Relaxed structures: Li4CaN2

The amount of Mg in Li4CaN2 was varied, by putting it in place of one Li atom (12-fold site) in cells of 28 and 14 atoms. In each cell the atoms and the lattice relaxed.

Mg substituting for Li (12-fold site) in Li4CaN2 (I41/amd), 6.25% Mg, spin-polarized, relaxed in PBEsol (VASP):
28
Lattice="5.3433 -0.023 -0.0016 0.023 -5.3385 0 -0.0154 2.6693 -12.6917" pbc="T T T"
Li 4.68 -2.021 -12.148
Li 1.997 0.658 -12.147
Li 2.009 -2.011 -11.182
Li 4.669 0.648 -11.183
N 3.339 -0.682 -11.148
N 0.656 1.999 -11.139
Ca 4.673 -2.014 -9.534
Ca 2.006 0.651 -9.533
N 3.352 -3.351 -7.893
Li 1.947 -2.074 -7.853
N 0.668 -0.67 -7.893
Li 4.733 0.71 -7.854
Li 4.583 -1.924 -6.948
Li 2.098 0.56 -6.947
Li 3.352 -3.351 -5.824
Li 0.669 -0.67 -5.824
Mg 0.681 -3.339 -5.011
N 4.657 -1.998 -4.779
Li 3.341 -0.682 -4.802
N 2.025 0.635 -4.778
Ca 3.353 -3.351 -3.124
Ca 0.67 -0.67 -3.123
N 4.697 -4.69 -1.548
Li 0.682 -3.339 -1.455
N 2.01 -2.012 -1.547
Li 3.342 -0.682 -1.465
Li 3.354 -3.351 -0.514
Li 0.671 -0.67 -0.512

Mg substituting for Li (12-fold site) in Li4CaN2 (I41/amd), 12.5% Mg, spin-polarized, relaxed in PBEsol (VASP):
14
Lattice="2.7074 -2.7074 -0.0008 2.6601 2.6601 -0.0008 -2.6798 0.0237 12.8521" pbc="T T T"
Li 2.031 -2.031 0.55
N 0.677 -0.677 1.546
Li 2.007 0.653 1.553
Ca 2.032 -2.031 3.176
N 3.362 -0.701 4.811
Li 2.008 0.653 4.97
Li 2.032 -2.031 5.706
Li 0.655 2.007 6.944
Mg 0.679 -0.677 7.765
N -0.674 0.677 8.132
Ca 0.656 2.007 9.737
N 2.01 0.653 11.31
Li 0.68 -0.677 11.392
Li 0.657 2.007 12.361
